Relaxed structures: MnB2

In MnB2, one Mn atom in 8 was replaced by Ag or Pb. All runs used one cell of 24 atoms, in which the atoms and the lattice relaxed.

Ag substituting for Mn in MnB2 (P6/mmm), 1 in 8, spin-polarized, relaxed in PBEsol (VASP):
{"group": "P6/mmm", "cell": {"a": 6.002, "c": 5.999}, "sites": [["Ag", "1a", 0, 0, 0], ["B", "4h", "1/3", "2/3", 0.2501], ["B", "12o", 0.1687, 0.3374, 0.2619], ["Mn", "1b", 0, 0, 0.5], ["Mn", "3f", 0, 0.5, 0], ["Mn", "3g", 0, 0.5, 0.5]]}
